HfFe4Pd (F-43m)

HfFe4Pd was built from NbFe4Pd (F-43m) by replacing Nb by Zr, then replacing Zr by Hf.

The geometry is from r2SCAN (our DFT code, 500 eV cutoff) under symmetry constraints. Values from the hybrid HSE06 (our DFT code), PBEsol (our DFT code) and the machine-learned potential MACE-MPA-0 follow a separate relaxation.

Computing times, on virtual CPUs of a shared AMD EPYC server
Method | k-points | One run
r2SCAN (our DFT code) | 9×9×9 | 85 s on 1 CPU
r2SCAN (VASP) | 9×9×9 | not given
PBEsol (our DFT code) | 9×9×9 | 57 s on 1 CPU
r2SCAN+SOC (VASP) | 9×9×9 | not given
r2SCAN (our DFT code, second run) | 9×9×9 | 53 s on 1 CPU
MS1 (VASP) | 9×9×9 | not given
HSE06 (our DFT code) | 7×7×7 | 51 s on 8 CPUs
MACE-MPA-0 | n/a | under 1 s on 1 CPU
PBEsol+DMFT (w2dynamics) | 16×16×16 | not given
One run is the wall time to compute the 6-atom cell from scratch, at fixed geometry with those k-points, plus any analysis of its bands, orbitals and charges, which differs between methods. DMFT's k-points and times are for primitive cells, which can have fewer atoms, and one run covers its bands and all the iterations of its loop.

r2SCAN tends to overstate a metal's moments. HSE06 tends to make a metal's bands too wide and its moments too large, so a GGA is often nearer to measurement. The density of states is a broadened average over interpolated bands, and can be 20% or more from the value at the Fermi level itself. Bulk HfFe4Pd was computed with parallel spins. At its relaxed geometry under PBEsol, the lower of two antiparallel starts ends about 55 meV per magnetic atom higher, and no other order was tried. That test may not hold for r2SCAN, which finds much larger moments.

The crystal is cubic (F-43m). Its primitive cell in POSCAR format:
HfFe4Pd
1.0
0 3.4497 3.4497
3.4497 0 3.4497
3.4497 3.4497 0
Fe Hf Pd
4 1 1
Direct
0.3748 0.8755 0.3748
0.3748 0.3748 0.8755
0.3748 0.3748 0.3748
0.8755 0.3748 0.3748
0 0 0
0.75 0.75 0.75

Property | r2SCAN | HSE06 | PBEsol | MACE-MPA-0
Formation energy (eV/atom) | −0.176 | −0.178 | −0.235 | −0.235
Spin moment per atom (μB) | 1.58 | 1.73 | 1.31 | n/a
Volume per atom (Å³) | 13.68 | 14.32 | 12.87 | 13.72
Bulk modulus (GPa) | n/a | 145 | 196 | 192
Density of states at E_F (states/eV per atom) | 0.74 | 0.46 | 0.97 | n/a
Shear modulus (GPa) | n/a | n/a | 101 | 89

It has no band gap in r2SCAN, and the states at the Fermi level are mainly Fe d. It has none in HSE06 either. Dynamical mean-field theory (PBEsol+DMFT in w2dynamics; U = 6.6 eV and J = 0.82 eV on Fe d; U = 5.1 eV and J = 0.7 eV on Pd d) describes the paramagnet at 600 K. Such results depend on U and J. The paramagnet is a metal whose quasiparticles are damped, so its mass enhancement is rough. It has a mass enhancement of 3.6 and unscreened d moments of up to 1.6 μB.

At 0 K, r2SCAN finds no imaginary vibration at the zone centre.